Relaxed structures: MgInAlO4

Hydrostatic pressure was applied to MgInAlO4. The atoms and the lattice relaxed at each pressure.

MgInAlO4 (R3m), at 2 GPa, relaxed in PBEsol (Quantum ESPRESSO):
{"group": "R3m", "cell": {"a": 3.269, "c": 25.053}, "sites": [["Al", "3a", 0, 0, 0.2121], ["In", "3a", 0, 0, 0.9965], ["Mg", "3a", 0, 0, 0.7846], ["O", "3a", 0, 0, 0.1378], ["O", "3a", 0, 0, 0.2861], ["O", "3a", 0, 0, 0.7057], ["O", "3a", 0, 0, 0.8773]]}

MgInAlO4 (R3m), at 4 GPa, relaxed in PBEsol (Quantum ESPRESSO):
{"group": "R3m", "cell": {"a": 3.257, "c": 24.956}, "sites": [["Al", "3a", 0, 0, 0.212], ["In", "3a", 0, 0, 0.9966], ["Mg", "3a", 0, 0, 0.7846], ["O", "3a", 0, 0, 0.1376], ["O", "3a", 0, 0, 0.2861], ["O", "3a", 0, 0, 0.7058], ["O", "3a", 0, 0, 0.8772]]}
